Computed properties of Zr2SnO3 (P-6m2)

Zr2SnO3 was derived from Ti2GeO3 (P-6m2; itself made from TiO by substitution) by replacing Ti by Zr, then replacing Ge by Sn.

The geometry is from PBEsol (VASP, 520 eV cutoff) under symmetry constraints. Values from the machine-learned potential MACE-MPA-0 follow a separate relaxation.

Computing times, on virtual CPUs of a shared server
Method | k-points | One run
PBEsol (VASP) | 13×13×4 | 2 min on 1 CPU
MACE-MPA-0 | n/a | under 1 s on 1 CPU
One run is the wall time to compute the 6-atom cell from scratch, at fixed geometry with those k-points, plus any analysis of its bands, orbitals and charges, which differs between methods.

A machine-learned potential finds that this structure, once disturbed, distorts and gains at least 83 meV per atom. The density of states is a broadened average over interpolated bands, and can be 20% or more from the value at the Fermi level itself.

{"space_group": "P-6m2 (No. 187)", "abc_angstrom": [3.114, 3.114, 9.962], "angles": [90, 90, 120], "sites": [["O", "2g", 0, 0, 0.2309], ["O", "1b", 0, 0, 0.5], ["Zr", "2i", 0.6667, 0.3333, 0.3497], ["Sn", "1e", 0.6667, 0.3333, 0]]}

Formation energy (eV/atom): PBEsol gives −2.226, MACE-MPA-0 gives −2.140
Volume per atom (Å³): PBEsol gives 13.95, MACE-MPA-0 gives 17.15
Density of states at E_F (states/eV per atom): PBEsol gives 0.52

It has no band gap in PBEsol, and the states at the Fermi level are mainly Zr d.

At 0 K, MACE-MPA-0 finds it unstable, with imaginary vibration at the zone centre (down to 57i cm⁻¹).